Orthorhombic LaMn2Zn3 from first principles

The starting structure is that of BaZn5 (Cmcm), with the Zn on one of its sites replaced by Mn, and Ba replaced by La.

Method
VASP relaxed the atoms and the lattice in PBE, with PBE PAW potentials (Mn_pv, Zn, La), a 520 eV cutoff, Gaussian smearing of 0.1 eV and 4×4×5 k-points along the computed cell's own vectors. The spins are collinear and spin–orbit coupling is left out, so no moment has an orbital part. An atom's moment is the part within a sphere round it, so the atoms' moments needn't add up to the cell's. In a test, such moments on V to Ni lay typically 0.2 to 0.4 μB from measured ordered moments. In a test, a search of spin orders like the one below ended with antiparallel spins for three in four known antiferromagnets, and with parallel ones for seven in eight ferromagnets.

Computing times, on virtual CPUs of a shared server
Method | k-points | Work | Runs | Total CPU time
PBE (VASP) | 4×4×5 | 1 cell of 12 atoms, relaxed | 6 | 4.2 h
A total includes any relaxation, mostly from another method's geometry, and further runs for band edges, spin states, other properties or references, whose cells and meshes can differ.

The PBE formation energy is against the pure elements, each relaxed by the same method, and has no fitted corrections. In a test on known compounds, such values lay typically 0.05 eV per atom from measured enthalpies, and over 0.18 in one case of ten. It doesn't show whether the crystal is stable against other compounds.

Structure
The crystal is orthorhombic (Cmcm). Its 12-atom cell in extended XYZ format, in Å:
12
Lattice="5.1312 -4.2202 0 5.1312 4.2202 0 0 0 5.2095" pbc="T T T"
Mn 2.201 0 2.605
Mn 8.061 0 0
Mn 2.201 0 0
Mn 8.061 0 2.605
Zn 5.131 3.698 3.907
Zn 5.131 -3.698 1.302
Zn 7.033 1.936 3.907
Zn 3.23 -1.936 1.302
Zn 3.23 1.936 3.907
Zn 7.033 -1.936 1.302
La 5.131 1.499 1.302
La 5.131 -1.499 3.907

Spin moments in μB, in the same order of atoms:
PBE: 3.21 3.21 3.21 3.21 −0.04 −0.04 −0.03 −0.03 −0.03 −0.03 −0.08 −0.08

Results
Property | Method and value
Net spin moment of the 12-atom cell | PBE gives 12.77 μB
Formation energy | PBE gives −0.033 eV/atom
Volume | PBE gives 18.80 Å³ per atom

In PBE the state given has parallel spins, and no gap or one of under 0.1 eV. Its spins started with sizes of 4 μB on Mn. The crystal was first relaxed from a start with parallel spins, and two other patterns of signs were then tried at that geometry. The first state is the one given. The nearest other had antiparallel spins that cancel, and lay 25 meV per atom of Mn above it. An order that wasn't tried may lie lower. The relaxation kept the symmetry of the atoms and their starting spins. Any distortions of under 0.02 Å were then averaged out.